KInMoWO8 (P3m1)

KInMoWO8 was derived from RbInMo2O8 (P-3m1) by replacing Rb by K, then replacing 50% of the Mo by W in an ordered pattern.

Structure relaxed by r2SCAN in our DFT code. Also run on that structure: the hybrid HSE06 (our DFT code). Relaxed separately: PBEsol (our DFT code) and the machine-learned potential PET-OMat-S.

Computing times, on virtual CPUs of a shared AMD EPYC server
Method | k-points | One run
r2SCAN (our DFT code) | 5×5×3 | 32 s on 1 CPU
PBEsol (our DFT code) | 5×5×3 | 20 s on 1 CPU
r2SCAN (our DFT code, second run) | 5×5×3 | 27 s on 1 CPU
rMS-RPBEl (VASP) | 5×5×3 | not given
r2SCAN0 (VASP) | 3×3×2 | not given
HSE06 (our DFT code) | 3×3×2 | 51 s on 1 CPU
HSE06+BSE (VASP) | 4×4×3 | not given
PET-OMat-S | n/a | under 1 s on 1 CPU
One run is the wall time to compute the 12-atom cell from scratch, at fixed geometry with those k-points, plus any analysis of its bands, orbitals and charges, which differs between methods. The time of a method with +BSE in its name includes its semilocal bands and screening, but not the run whose gap it borrows.

Spin-orbit coupling is left out of the properties listed below, though the crystal holds W.

The crystal is trigonal, P3m1 (No. 156), with a = 5.844 Å, c = 7.210 Å. Its sites are O 1b (1/3, 2/3, 0.001), 1c (2/3, 1/3, 0.998), 3d (0.1655, 0.3311, 0.319), 3d (0.3330, 0.1665, 0.682); K 1a (0, 0, 0.999); W 1b (1/3, 2/3, 0.241); Mo 1c (2/3, 1/3, 0.759); In 1a (0, 0, 0.501).

At 0 K, r2SCAN finds no imaginary vibration at the zone centre.

Property | Method and value
Band gap (eV) | r2SCAN gives 4.65, HSE06 gives 5.74, PBEsol gives 4.18
Formation energy (eV/atom) | r2SCAN gives −2.188, PBEsol gives −2.033
Volume per atom (Å³) | r2SCAN gives 17.77, PBEsol gives 17.87, PET-OMat-S gives 18.90
Mean static permittivity | r2SCAN gives 6.4, PBEsol gives 7.1
Bulk modulus (GPa) | PBEsol gives 31, PET-OMat-S gives 31
Harmonic-mean electron mass (m_e) | r2SCAN gives 2.668, PBEsol gives 2.699
Mean electronic permittivity | r2SCAN gives 2.88, PBEsol gives 3.03
Shear modulus (GPa) | PBEsol gives 16, PET-OMat-S gives 17

In r2SCAN the gap is indirect; the valence edge is mainly O p; the conduction edge is mainly Mo d and O p. Excitons were added by the Bethe-Salpeter equation (HSE06+BSE, in VASP), on PBEsol bands moved rigidly to the gap of HSE06. In tests, such excitons' binding energies lay up to 35% above those of published calculations. The ions are held still. In a polar crystal their screening weakens the real binding, at times severalfold if it is well under 1 eV. The equation's k-mesh and limited bands can put its refractive index 5% off, or 10% near the absorption edge. HSE06's gap is often 1 to 3 eV too narrow in a wide-gap crystal, and about 1 eV in a thin film, which puts the excitons too low by as much, and an index up to 15% too high. In HSE06+BSE, the lowest direct exciton's binding energy is 2.53 eV, the lowest bright exciton's energy is 3.92 eV and the mean refractive index at 589 nm is 1.83. The binding energy counts from the smallest direct gap, and that exciton is dark or weak.